Tetragonal Mn4Fe4Pt from first principles

This crystal was modelled from Fe8Co (I4/mmm) by replacing 50% of the Fe by Mn in an ordered pattern, then replacing Co by Pt.

We optimised the atoms and lattice with plane-wave PBEsol in VASP, keeping the symmetry. We then ran r2SCAN (VASP) and MS-PBEl (VASP) on the result.

Computing times, on virtual CPUs of a shared Intel Xeon server
Method | k-points | One run
PBEsol (VASP) | 11×11×11 | not given
r2SCAN (VASP) | 11×11×11 | not given
MS-PBEl (VASP) | 11×11×11 | not given
PBEsol+DMFT (w2dynamics) | 14×14×14 | 14 min on 16 CPUs
One run is the wall time to compute the 9-atom cell from scratch, at fixed geometry with those k-points, plus any analysis of its bands, orbitals and charges, which differs between methods. DMFT's k-points and times are for primitive cells, which can have fewer atoms, and one run covers its bands and all the iterations of its loop.

The formation energy's elemental references include antiferromagnetic fcc Mn. MS-PBEl is a meta-GGA “made simple”, meant for molecules on metals. The density of states is a broadened average over interpolated bands, and can be 20% or more from the value at the Fermi level itself. The spins were started parallel, and another order may lie lower.

The crystal is tetragonal (I4/mmm). Its primitive cell in extended XYZ format, in Å:
9
Lattice="0 0 -2.7789 4.287 -4.287 -1.3895 -4.287 -4.287 1.3895" pbc="T T T"
Mn -1.52 -1.52 -1.389
Mn -2.767 -2.767 0
Mn 1.52 -1.52 -1.389
Mn 2.767 -2.767 -2.779
Fe -1.422 -4.287 -1.389
Fe 1.422 -4.287 -1.389
Fe 0 -5.709 0
Fe 0 -2.865 0
Pt 0 0 0

Property | Method and value
Formation energy (eV/atom) | PBEsol gives 0.083
Spin moment per atom (μB) | PBEsol gives 1.47, r2SCAN gives 2.04, MS-PBEl gives 1.49
Volume per atom (Å³) | PBEsol gives 11.35
Density of states at E_F (states/eV per atom) | PBEsol gives 1.33, r2SCAN gives 0.94, MS-PBEl gives 0.91

It has no band gap in PBEsol, and the states at the Fermi level are mainly Mn d and Fe d. The machine-learned potential MACE-MPA-0 has no result, as it relaxes the crystal to another structure. Dynamical mean-field theory (PBEsol+DMFT in w2dynamics; U = 6.6 eV and J = 0.82 eV on Fe d; U = 6 eV and J = 0.76 eV on Mn d) describes the paramagnet at 600 K. Such results depend on U and J. The paramagnet is a bad metal, in which d electrons of Fe scatter too strongly to form quasiparticles, so it has no mass enhancement. It has unscreened d moments of up to 1.8 μB.

In PBEsol it is unstable against its elements.